Computed properties of Y2Sc2AlN5 (Cm)

This crystal was modelled from Y2Sc2InN5 (Cm; itself made from ScN by substitution) by replacing In by Al.

How was it computed?
VASP relaxed the cell in PBEsol, with PBE PAW potentials (N, Al, Sc_sv, Y_sv), a 520 eV cutoff, Gaussian smearing of 0.02 eV. That geometry also served for LAK (VASP). A copy was also relaxed with the machine-learned potential PET-OMat-S.

Computing times, on virtual CPUs of a shared server
Method | k-points | One run
PBEsol (VASP) | 6×6×5 | 4.3 min on 1 CPU
LAK (VASP) | 6×6×5 | 7.7 min on 2 CPUs
PET-OMat-S | n/a | under 1 s on 1 CPU
One run is the wall time to compute the 10-atom cell from scratch, at fixed geometry with those k-points, plus any analysis of its bands, orbitals and charges, which differs between methods.

A machine-learned potential finds that this structure, once disturbed, distorts and gains at least 9 meV per atom.

What does the calculation predict?
Property | PBEsol | PET-OMat-S | LAK
Band gap (eV) | 0.37 | n/a | 1.08
Formation energy (eV/atom) | −1.695 | −1.588 | n/a
Volume per atom (Å³) | 12.10 | 12.48 | n/a
Harmonic-mean electron mass (m_e) | 0.260 | n/a | 0.338
Harmonic-mean hole mass (m_e) | 0.55 | n/a | 0.61

In PBEsol the gap is indirect; the valence edge is mainly N p; the conduction edge is mainly Y d and Sc d.

What is known of its stability?
At 0 K, PET-OMat-S finds it unstable, with imaginary vibration at the zone centre (down to 245i cm⁻¹).

Where are the atoms?
Monoclinic, Cm (No. 8), with a = 10.123 Å, b = 4.618 Å, c = 7.166 Å, β = 133.7°
N 2a (0.9050, 0, 0.187), 2a (0.6868, 0, 0.572), 2a (0.5062, 0, 0.017), 2a (0.2867, 0, 0.373), 2a (0.0844, 0, 0.806)
Sc 2a (0.7946, 0, 0.395), 2a (0.4066, 0, 0.204)
Y 2a (0.6019, 0, 0.806), 2a (0.2029, 0, 0.606)
Al 2a (0.0249, 0, 0.033)